Relaxed structures: InTe

Hydrostatic pressure was applied to InTe. The atoms and the lattice relaxed at each pressure.

InTe (I4/mcm), at 2 GPa, relaxed in PBE (Quantum ESPRESSO):
{"group": "I4/mcm", "cell": {"a": 8.316, "c": 7.122}, "sites": [["In", "4a", 0, 0, 0.25], ["In", "4b", 0, 0.5, 0.25], ["Te", "8h", 0.1891, 0.3109, 0.5]]}

InTe (I4/mcm), at 4 GPa, relaxed in PBE (Quantum ESPRESSO):
{"group": "I4/mcm", "cell": {"a": 8.131, "c": 7.037}, "sites": [["In", "4a", 0, 0, 0.25], ["In", "4b", 0, 0.5, 0.25], ["Te", "8h", 0.1936, 0.3064, 0.5]]}

InTe (I4/mcm), at 6 GPa, relaxed in PBE (Quantum ESPRESSO):
{"group": "I4/mcm", "cell": {"a": 7.969, "c": 6.986}, "sites": [["In", "4a", 0, 0, 0.25], ["In", "4b", 0, 0.5, 0.25], ["Te", "8h", 0.1977, 0.3023, 0.5]]}

InTe (I4/mcm), at 8 GPa, relaxed in PBE (Quantum ESPRESSO) (doubtful: the k-mesh, or the interpolation on it, may be too coarse):
{"group": "I4/mcm", "cell": {"a": 7.744, "c": 7.053}, "sites": [["In", "4a", 0, 0, 0.25], ["In", "4b", 0, 0.5, 0.25], ["Te", "8h", 0.2035, 0.2965, 0.5]]}
